Relaxed structures: TiRu

In TiRu, one Ti atom in 16 was replaced by As or Rh. All runs used one cell of 32 atoms, in which the atoms and the lattice relaxed.

As substituting for Ti in TiRu (Pm-3m), 1 in 16, relaxed in r2SCAN:
{"group": "Fm-3m", "cell": {"a": 12.247}, "sites": [["As", "4a", 0, 0, 0], ["Ru", "32f", 0.1247, 0.1247, 0.1247], ["Ru", "32f", 0.1249, 0.1249, 0.3751], ["Ti", "4b", 0, 0, 0.5], ["Ti", "8c", 0.25, 0.25, 0.25], ["Ti", "24d", 0, 0.25, 0.25], ["Ti", "24e", 0, 0, 0.249]]}

As substituting for Ti in TiRu (Pm-3m), 1 in 16, relaxed in PBEsol:
{"group": "Fm-3m", "cell": {"a": 12.169}, "sites": [["As", "4a", 0, 0, 0], ["Ru", "32f", 0.1247, 0.1247, 0.1247], ["Ru", "32f", 0.1249, 0.1249, 0.3751], ["Ti", "4b", 0, 0, 0.5], ["Ti", "8c", 0.25, 0.25, 0.25], ["Ti", "24d", 0, 0.25, 0.25], ["Ti", "24e", 0, 0, 0.2492]]}

As substituting for Ti in TiRu (Pm-3m), 1 in 16, relaxed in r2SCAN+SOC:
{"group": "Fm-3m", "cell": {"a": 12.247}, "sites": [["As", "4a", 0, 0, 0], ["Ru", "32f", 0.1247, 0.1247, 0.1247], ["Ru", "32f", 0.1249, 0.1249, 0.3751], ["Ti", "4b", 0, 0, 0.5], ["Ti", "8c", 0.25, 0.25, 0.25], ["Ti", "24d", 0, 0.25, 0.25], ["Ti", "24e", 0, 0, 0.249]]}

As substituting for Ti in TiRu (Pm-3m), 1 in 16, relaxed in HSE06:
{"group": "Fm-3m", "cell": {"a": 12.197}, "sites": [["As", "4a", 0, 0, 0], ["Ru", "32f", 0.1247, 0.1247, 0.1247], ["Ru", "32f", 0.1249, 0.1249, 0.3751], ["Ti", "4b", 0, 0, 0.5], ["Ti", "8c", 0.25, 0.25, 0.25], ["Ti", "24d", 0, 0.25, 0.25], ["Ti", "24e", 0, 0, 0.2489]]}

Rh substituting for Ti in TiRu (Pm-3m), 1 in 16, relaxed in r2SCAN:
{"group": "Fm-3m", "cell": {"a": 12.255}, "sites": [["Rh", "4a", 0, 0, 0], ["Ru", "32f", 0.1246, 0.1246, 0.3754], ["Ru", "32f", 0.1276, 0.1276, 0.1276], ["Ti", "4b", 0, 0, 0.5], ["Ti", "8c", 0.25, 0.25, 0.25], ["Ti", "24d", 0, 0.25, 0.25], ["Ti", "24e", 0, 0, 0.2438]]}

Rh substituting for Ti in TiRu (Pm-3m), 1 in 16, relaxed in PBEsol:
{"group": "Fm-3m", "cell": {"a": 12.177}, "sites": [["Rh", "4a", 0, 0, 0], ["Ru", "32f", 0.1246, 0.1246, 0.3754], ["Ru", "32f", 0.1277, 0.1277, 0.1277], ["Ti", "4b", 0, 0, 0.5], ["Ti", "8c", 0.25, 0.25, 0.25], ["Ti", "24d", 0, 0.25, 0.25], ["Ti", "24e", 0, 0, 0.2436]]}

Rh substituting for Ti in TiRu (Pm-3m), 1 in 16, relaxed in r2SCAN+SOC:
{"group": "Fm-3m", "cell": {"a": 12.256}, "sites": [["Rh", "4a", 0, 0, 0], ["Ru", "32f", 0.1246, 0.1246, 0.3754], ["Ru", "32f", 0.1275, 0.1275, 0.1275], ["Ti", "4b", 0, 0, 0.5], ["Ti", "8c", 0.25, 0.25, 0.25], ["Ti", "24d", 0, 0.25, 0.25], ["Ti", "24e", 0, 0, 0.2439]]}

Rh substituting for Ti in TiRu (Pm-3m), 1 in 16, relaxed in HSE06:
{"group": "Fm-3m", "cell": {"a": 12.207}, "sites": [["Rh", "4a", 0, 0, 0], ["Ru", "32f", 0.1246, 0.1246, 0.3754], ["Ru", "32f", 0.1274, 0.1274, 0.1274], ["Ti", "4b", 0, 0, 0.5], ["Ti", "8c", 0.25, 0.25, 0.25], ["Ti", "24d", 0, 0.25, 0.25], ["Ti", "24e", 0, 0, 0.2441]]}
